Relaxed structures: Al5P3As2

In Al5P3As2, one As atom in 8 (site 1 of 2) was replaced by S or Sn. All runs used one cell of 40 atoms, in which the atoms and the lattice relaxed.

S substituting for As (site 1 of 2) in Al5P3As2 (R3m), 1 in 8, relaxed in PBE:
{"group": "R3m", "cell": {"a": 7.896, "c": 48.171}, "sites": [["Al", "3a", 0, 0, 0.0012], ["Al", "3a", 0, 0, 0.2008], ["Al", "3a", 0, 0, 0.4011], ["Al", "3a", 0, 0, 0.5997], ["Al", "3a", 0, 0, 0.7976], ["Al", "9b", 0, 0.5, 0.3998], ["Al", "9b", 0.0007, 0.5004, 0.002], ["Al", "9b", 0.0015, 0.5008, 0.2012], ["Al", "9b", 0.1679, 0.3357, 0.9323], ["Al", "9b", 0.1681, 0.3361, 0.1317], ["As", "3a", 0, 0, 0.9496], ["As", "9b", 0.0007, 0.5004, 0.9506], ["As", "9b", 0.1679, 0.3358, 0.4834], ["P", "3a", 0, 0, 0.3515], ["P", "3a", 0, 0, 0.5502], ["P", "3a", 0, 0, 0.7486], ["P", "9b", 0.0031, 0.5016, 0.7495], ["P", "9b", 0.1671, 0.3343, 0.6838], ["P", "9b", 0.1674, 0.3348, 0.8825], ["S", "3a", 0, 0, 0.1494]]}

Sn substituting for As (site 1 of 2) in Al5P3As2 (R3m), 1 in 8, spin-polarized, relaxed in PBE:
{"group": "R3m", "cell": {"a": 7.923, "c": 48.971}, "sites": [["Al", "3a", 0, 0, 0.0025], ["Al", "3a", 0, 0, 0.2048], ["Al", "3a", 0, 0, 0.3975], ["Al", "3a", 0, 0, 0.599], ["Al", "3a", 0, 0, 0.7981], ["Al", "9b", 0.0014, 0.5007, 0.3996], ["Al", "9b", 0.004, 0.502, 0.6001], ["Al", "9b", 0.1668, 0.3335, 0.5347], ["Al", "9b", 0.1675, 0.3349, 0.3344], ["Al", "9b", 0.1736, 0.3471, 0.1295], ["As", "3a", 0, 0, 0.9523], ["As", "9b", 0.1671, 0.3341, 0.4833], ["As", "9b", 0.1672, 0.3344, 0.2838], ["P", "3a", 0, 0, 0.349], ["P", "3a", 0, 0, 0.55], ["P", "3a", 0, 0, 0.7493], ["P", "9b", 0.0015, 0.5008, 0.3508], ["P", "9b", 0.0048, 0.5024, 0.5514], ["P", "9b", 0.1688, 0.3376, 0.081], ["Sn", "3a", 0, 0, 0.1516]]}
